Relaxed structures: MoCrO5S

Biaxial strain was applied to MoCrO5S in the (001) plane. Positive strain is tensile. Indices refer to the conventional cell of the ordered crystal (Pm). The atoms and the rest of the lattice relaxed, so that the only stress is the imposed one.

MoCrO5S (Pm), -0.5% biaxial strain in the (001) plane, relaxed in PBE+D3(BJ):
{"group": "Pm", "cell": {"a": 4.271, "b": 6.164, "c": 5.576, "beta": 111.72}, "sites": [["Cr", "1b", 0.2044, 0.5, 0.0624], ["Mo", "1a", 0.7921, 0, 0.8916], ["O", "1a", 0.4011, 0, 0.9148], ["O", "1a", 0.7158, 0, 0.5702], ["O", "1b", 0.3274, 0.5, 0.8283], ["O", "2c", 0.9748, 0.2624, 0.0554], ["S", "1b", 0.6097, 0.5, 0.39]]}

MoCrO5S (Pm), -1% biaxial strain in the (001) plane, relaxed in PBE+D3(BJ):
{"group": "Pm", "cell": {"a": 4.249, "b": 6.133, "c": 5.597, "beta": 111.71}, "sites": [["Cr", "1b", 0.2067, 0.5, 0.0635], ["Mo", "1a", 0.7903, 0, 0.8896], ["O", "1a", 0.3971, 0, 0.9127], ["O", "1a", 0.7135, 0, 0.5694], ["O", "1b", 0.3308, 0.5, 0.8305], ["O", "2c", 0.9745, 0.2621, 0.0559], ["S", "1b", 0.6127, 0.5, 0.3906]]}

MoCrO5S (Pm), -1.5% biaxial strain in the (001) plane, relaxed in PBE+D3(BJ):
{"group": "Pm", "cell": {"a": 4.228, "b": 6.102, "c": 5.62, "beta": 111.7}, "sites": [["Cr", "1b", 0.209, 0.5, 0.0645], ["Mo", "1a", 0.7886, 0, 0.8877], ["O", "1a", 0.3931, 0, 0.9106], ["O", "1a", 0.7113, 0, 0.5687], ["O", "1b", 0.3339, 0.5, 0.8325], ["O", "2c", 0.9741, 0.2619, 0.0565], ["S", "1b", 0.6158, 0.5, 0.3911]]}

MoCrO5S (Pm), -1.5% biaxial strain in the (001) plane, other dimensions held, relaxed in PBE+D3(BJ):
{"group": "Pm", "cell": {"a": 4.228, "b": 6.102, "c": 5.544, "beta": 111.45}, "sites": [["Cr", "1b", 0.208, 0.5, 0.0653], ["Mo", "1a", 0.7892, 0, 0.8875], ["O", "1a", 0.3934, 0, 0.9102], ["O", "1a", 0.7146, 0, 0.5648], ["O", "1b", 0.3327, 0.5, 0.8297], ["O", "2c", 0.9737, 0.2618, 0.0583], ["S", "1b", 0.6146, 0.5, 0.394]]}
